Relaxed structures: Lu2Y

In Lu2Y, every Lu atom was replaced by Sc, Zr, Er or Hf. Each began in the structure of Lu2Y, and the atoms and the lattice relaxed within its symmetry.

Sc2Y (R-3m), relaxed in PBEsol (VASP):
{"group": "R-3m", "cell": {"a": 3.349, "c": 23.898}, "sites": [["Sc", "6c", 0, 0, 0.2189], ["Y", "3a", 0, 0, 0]]}

Zr2Y (R-3m), relaxed in PBEsol (VASP):
{"group": "R-3m", "cell": {"a": 3.285, "c": 23.834}, "sites": [["Y", "3a", 0, 0, 0], ["Zr", "6c", 0, 0, 0.2177]]}

Hf2Y (R-3m), held on the lattice of Lu2Y, relaxed in PBEsol (VASP):
{"group": "R-3m", "cell": {"a": 3.463, "c": 24.819}, "sites": [["Hf", "6c", 0, 0, 0.2143], ["Y", "3a", 0, 0, 0]]}
